Relaxed structures: Cs2TeCl6

A uniaxial stress strained Cs2TeCl6 along [110]. Positive strain is tensile. The atoms and the rest of the lattice relaxed, so that the only stress is the imposed one.

Cs2TeCl6 (Fm-3m), -0.8% uniaxial strain along [110], relaxed in PBE (GPAW):
{"group": "Immm", "cell": {"a": 7.552, "b": 7.622, "c": 10.799}, "sites": [["Cl", "4i", 0, 0, 0.2377], ["Cl", "8n", 0.24, 0.2382, 0], ["Cs", "4j", 0, 0.5, 0.2492], ["Te", "2a", 0, 0, 0]]}

Cs2TeCl6 (Fm-3m), -1.6% uniaxial strain along [110], relaxed in PBE (GPAW):
{"group": "Immm", "cell": {"a": 7.491, "b": 7.632, "c": 10.831}, "sites": [["Cl", "4i", 0, 0, 0.2371], ["Cl", "8n", 0.2415, 0.2381, 0], ["Cs", "4j", 0, 0.5, 0.2483], ["Te", "2a", 0, 0, 0]]}

Cs2TeCl6 (Fm-3m), -2.4% uniaxial strain along [110], relaxed in PBE (GPAW):
{"group": "Immm", "cell": {"a": 7.43, "b": 7.643, "c": 10.863}, "sites": [["Cl", "4i", 0, 0, 0.2365], ["Cl", "8n", 0.2431, 0.2379, 0], ["Cs", "4j", 0, 0.5, 0.2473], ["Te", "2a", 0, 0, 0]]}

Cs2TeCl6 (Fm-3m), -2.4% uniaxial strain along [110], other dimensions held, relaxed in PBE (GPAW):
{"group": "Immm", "cell": {"a": 7.43, "b": 7.613, "c": 10.766}, "sites": [["Cl", "4i", 0, 0, 0.2384], ["Cl", "8n", 0.2432, 0.2387, 0], ["Cs", "4j", 0, 0.5, 0.2477], ["Te", "2a", 0, 0, 0]]}
